La3Y3Nb2O14 (Pm)

This crystal was built from La3Y3Ta2O14 (Pm; itself made from La3NbO7 by substitution) by replacing Ta by Nb.

The geometry is from r2SCAN (VASP, 520 eV cutoff) under symmetry constraints. Values from PBEsol (VASP) and the machine-learned potential SevenNet-0 follow a separate relaxation.

Computing times, on virtual CPUs of a shared server
Method | k-points | One run
r2SCAN (VASP) | 3×3×3 | not given
r2SCAN (GPAW) | 3×3×3 | 50 min on 8 CPUs
PBEsol (VASP) | 3×3×3 | not given
TPSS (VASP) | 3×3×3 | not given
SevenNet-0 | n/a | under 1 s on 1 CPU
One run is the wall time to compute the 22-atom cell from scratch, at fixed geometry with those k-points, plus any analysis of its bands, orbitals and charges, which differs between methods.

Monoclinic, Pm (No. 6), with a = 6.539 Å, b = 7.645 Å, c = 6.570 Å, β = 110.4°
O 1b (0.579, 1/2, 0.555), 1a (0.410, 0, 0.444), 1b (0.097, 1/2, 0.844), 1a (0.883, 0, 0.166), 1b (0.844, 1/2, 0.130), 1a (0.160, 0, 0.876), 2c (0.195, 0.293, 0.466), 2c (0.816, 0.214, 0.550), 2c (0.430, 0.265, 0.179), 2c (0.579, 0.212, 0.819)
Y 1a (0.518, 0, 0.042), 1a (0.058, 0, 0.517), 1b (0.941, 1/2, 0.486)
La 1b (0.475, 1/2, 0.926), 2c (0.996, 0.247, 0.999)
Nb 2c (0.502, 0.247, 0.495)

Nb has 6 O at 1.97 to 2.03 Å.

At 0 K, SevenNet-0 finds no imaginary vibration at the zone centre.

Property | r2SCAN | PBEsol | SevenNet-0
Band gap (eV) | 3.40 | 2.94 | n/a
Formation energy (eV/atom) | −3.689 | −3.456 | −3.328
Volume per atom (Å³) | 13.99 | 13.69 | 14.44
Bulk modulus (GPa) | n/a | n/a | 105
Harmonic-mean hole mass (m_e) | 1.98 | 1.87 | n/a

In r2SCAN the gap is indirect; the valence edge is mainly O p; the conduction edge is mainly Nb d.